Relaxed structures: Ti2Sn

In Ti2Sn, one Sn atom in 12 was replaced by Fe, Cu or Zn. All runs used one cell of 36 atoms, in which the atoms and the lattice relaxed.

Fe substituting for Sn in Ti2Sn (P63/mmc), 1 in 12, relaxed in r2SCAN:
{"group": "P-62m", "cell": {"a": 8.137, "c": 11.276}, "sites": [["Fe", "1b", 0, 0, 0.5], ["Sn", "1a", 0, 0, 0], ["Sn", "2c", "1/3", "2/3", 0], ["Sn", "2d", "1/3", "2/3", 0.5], ["Sn", "6i", 0, 0.6702, 0.249], ["Ti", "2e", 0, 0, 0.2934], ["Ti", "3f", 0, 0.6643, 0], ["Ti", "3g", 0, 0.7074, 0.5], ["Ti", "4h", "1/3", "2/3", 0.2472], ["Ti", "6i", 0, 0.3296, 0.1257], ["Ti", "6i", 0, 0.3368, 0.3723]]}

Fe substituting for Sn in Ti2Sn (P63/mmc), 1 in 12, relaxed in PBEsol:
{"group": "P-62m", "cell": {"a": 8.077, "c": 11.154}, "sites": [["Fe", "1b", 0, 0, 0.5], ["Sn", "1a", 0, 0, 0], ["Sn", "2c", "1/3", "2/3", 0], ["Sn", "2d", "1/3", "2/3", 0.5], ["Sn", "6i", 0, 0.3298, 0.249], ["Ti", "2e", 0, 0, 0.2938], ["Ti", "3f", 0, 0.3358, 0], ["Ti", "3g", 0, 0.2943, 0.5], ["Ti", "4h", "1/3", "2/3", 0.2474], ["Ti", "6i", 0, 0.6643, 0.3728], ["Ti", "6i", 0, 0.6697, 0.126]]}

Fe substituting for Sn in Ti2Sn (P63/mmc), 1 in 12, relaxed in r2SCAN+rVV10:
{"group": "P-62m", "cell": {"a": 8.114, "c": 11.232}, "sites": [["Fe", "1b", 0, 0, 0.5], ["Sn", "1a", 0, 0, 0], ["Sn", "2c", "1/3", "2/3", 0], ["Sn", "2d", "1/3", "2/3", 0.5], ["Sn", "6i", 0, 0.67, 0.2491], ["Ti", "2e", 0, 0, 0.2924], ["Ti", "3f", 0, 0.6643, 0], ["Ti", "3g", 0, 0.7066, 0.5], ["Ti", "4h", "1/3", "2/3", 0.2473], ["Ti", "6i", 0, 0.3298, 0.1257], ["Ti", "6i", 0, 0.3368, 0.3725]]}

Fe substituting for Sn in Ti2Sn (P63/mmc), 1 in 12, relaxed in HSE06:
{"group": "P-62m", "cell": {"a": 8.1, "c": 11.251}, "sites": [["Fe", "1b", 0, 0, 0.5], ["Sn", "1a", 0, 0, 0], ["Sn", "2c", "1/3", "2/3", 0], ["Sn", "2d", "1/3", "2/3", 0.5], ["Sn", "6i", 0, 0.3306, 0.2491], ["Ti", "2e", 0, 0, 0.2919], ["Ti", "3f", 0, 0.335, 0], ["Ti", "3g", 0, 0.289, 0.5], ["Ti", "4h", "1/3", "2/3", 0.2473], ["Ti", "6i", 0, 0.6621, 0.3712], ["Ti", "6i", 0, 0.672, 0.1249]]}

Cu substituting for Sn in Ti2Sn (P63/mmc), 1 in 12, relaxed in r2SCAN:
{"group": "P-62m", "cell": {"a": 8.146, "c": 11.24}, "sites": [["Cu", "1a", 0, 0, 0], ["Sn", "1b", 0, 0, 0.5], ["Sn", "2c", "1/3", "2/3", 0], ["Sn", "2d", "1/3", "2/3", 0.5], ["Sn", "6i", 0, 0.3324, 0.2493], ["Ti", "2e", 0, 0, 0.2378], ["Ti", "3f", 0, 0.3093, 0], ["Ti", "3g", 0, 0.3332, 0.5], ["Ti", "4h", "1/3", "2/3", 0.2512], ["Ti", "6i", 0, 0.6681, 0.1269], ["Ti", "6i", 0, 0.6689, 0.3754]]}

Cu substituting for Sn in Ti2Sn (P63/mmc), 1 in 12, relaxed in PBEsol:
{"group": "P-62m", "cell": {"a": 8.087, "c": 11.116}, "sites": [["Cu", "1a", 0, 0, 0], ["Sn", "1b", 0, 0, 0.5], ["Sn", "2c", "1/3", "2/3", 0], ["Sn", "2d", "1/3", "2/3", 0.5], ["Sn", "6i", 0, 0.3325, 0.2495], ["Ti", "2e", 0, 0, 0.2371], ["Ti", "3f", 0, 0.309, 0], ["Ti", "3g", 0, 0.3331, 0.5], ["Ti", "4h", "1/3", "2/3", 0.251], ["Ti", "6i", 0, 0.6686, 0.1268], ["Ti", "6i", 0, 0.6686, 0.3751]]}

Cu substituting for Sn in Ti2Sn (P63/mmc), 1 in 12, relaxed in r2SCAN+rVV10:
{"group": "P-62m", "cell": {"a": 8.122, "c": 11.2}, "sites": [["Cu", "1b", 0, 0, 0.5], ["Sn", "1a", 0, 0, 0], ["Sn", "2c", "1/3", "2/3", 0], ["Sn", "2d", "1/3", "2/3", 0.5], ["Sn", "6i", 0, 0.6676, 0.2507], ["Ti", "2e", 0, 0, 0.2622], ["Ti", "3f", 0, 0.6667, 0], ["Ti", "3g", 0, 0.6904, 0.5], ["Ti", "4h", "1/3", "2/3", 0.2488], ["Ti", "6i", 0, 0.3312, 0.1247], ["Ti", "6i", 0, 0.3321, 0.3732]]}

Cu substituting for Sn in Ti2Sn (P63/mmc), 1 in 12, relaxed in HSE06:
{"group": "P-62m", "cell": {"a": 8.103, "c": 11.245}, "sites": [["Cu", "1b", 0, 0, 0.5], ["Sn", "1a", 0, 0, 0], ["Sn", "2c", "1/3", "2/3", 0], ["Sn", "2d", "1/3", "2/3", 0.5], ["Sn", "6i", 0, 0.3326, 0.2511], ["Ti", "2e", 0, 0, 0.258], ["Ti", "3f", 0, 0.3331, 0], ["Ti", "3g", 0, 0.3121, 0.5], ["Ti", "4h", "1/3", "2/3", 0.2488], ["Ti", "6i", 0, 0.6682, 0.3726], ["Ti", "6i", 0, 0.6695, 0.124]]}

Zn substituting for Sn in Ti2Sn (P63/mmc), 1 in 12, relaxed in r2SCAN:
{"group": "P-62m", "cell": {"a": 8.157, "c": 11.235}, "sites": [["Sn", "1a", 0, 0, 0], ["Sn", "2c", "1/3", "2/3", 0], ["Sn", "2d", "1/3", "2/3", 0.5], ["Sn", "6i", 0, 0.3324, 0.2508], ["Ti", "2e", 0, 0, 0.2584], ["Ti", "3f", 0, 0.3332, 0], ["Ti", "3g", 0, 0.3194, 0.5], ["Ti", "4h", "1/3", "2/3", 0.2491], ["Ti", "6i", 0, 0.6679, 0.3745], ["Ti", "6i", 0, 0.668, 0.1247], ["Zn", "1b", 0, 0, 0.5]]}

Zn substituting for Sn in Ti2Sn (P63/mmc), 1 in 12, relaxed in PBEsol:
{"group": "P-62m", "cell": {"a": 8.098, "c": 11.111}, "sites": [["Sn", "1b", 0, 0, 0.5], ["Sn", "2c", "1/3", "2/3", 0], ["Sn", "2d", "1/3", "2/3", 0.5], ["Sn", "6i", 0, 0.3325, 0.2494], ["Ti", "2e", 0, 0, 0.2412], ["Ti", "3f", 0, 0.3189, 0], ["Ti", "3g", 0, 0.3331, 0.5], ["Ti", "4h", "1/3", "2/3", 0.2508], ["Ti", "6i", 0, 0.6679, 0.3751], ["Ti", "6i", 0, 0.668, 0.1255], ["Zn", "1a", 0, 0, 0]]}

Zn substituting for Sn in Ti2Sn (P63/mmc), 1 in 12, relaxed in r2SCAN+rVV10:
{"group": "P-62m", "cell": {"a": 8.133, "c": 11.195}, "sites": [["Sn", "1b", 0, 0, 0.5], ["Sn", "2c", "1/3", "2/3", 0], ["Sn", "2d", "1/3", "2/3", 0.5], ["Sn", "6i", 0, 0.3325, 0.2493], ["Ti", "2e", 0, 0, 0.2416], ["Ti", "3f", 0, 0.3195, 0], ["Ti", "3g", 0, 0.3333, 0.5], ["Ti", "4h", "1/3", "2/3", 0.2509], ["Ti", "6i", 0, 0.6678, 0.1255], ["Ti", "6i", 0, 0.668, 0.3752], ["Zn", "1a", 0, 0, 0]]}

Zn substituting for Sn in Ti2Sn (P63/mmc), 1 in 12, relaxed in HSE06:
{"group": "P-62m", "cell": {"a": 8.113, "c": 11.233}, "sites": [["Sn", "1a", 0, 0, 0], ["Sn", "2c", "1/3", "2/3", 0], ["Sn", "2d", "1/3", "2/3", 0.5], ["Sn", "6i", 0, 0.6674, 0.2511], ["Ti", "2e", 0, 0, 0.2558], ["Ti", "3f", 0, 0.6667, 0], ["Ti", "3g", 0, 0.6781, 0.5], ["Ti", "4h", "1/3", "2/3", 0.249], ["Ti", "6i", 0, 0.3318, 0.1248], ["Ti", "6i", 0, 0.3321, 0.3746], ["Zn", "1b", 0, 0, 0.5]]}

Zn substituting for Sn in Ti2Sn (P63/mmc), 1 in 12, relaxed in HSE03:
{"group": "P-62m", "cell": {"a": 8.126, "c": 11.236}, "sites": [["Sn", "1a", 0, 0, 0], ["Sn", "2c", "1/3", "2/3", 0], ["Sn", "2d", "1/3", "2/3", 0.5], ["Sn", "6i", 0, 0.3325, 0.251], ["Ti", "2e", 0, 0, 0.2561], ["Ti", "3f", 0, 0.3333, 0], ["Ti", "3g", 0, 0.3216, 0.5], ["Ti", "4h", "1/3", "2/3", 0.2491], ["Ti", "6i", 0, 0.6677, 0.3745], ["Ti", "6i", 0, 0.6681, 0.1246], ["Zn", "1b", 0, 0, 0.5]]}
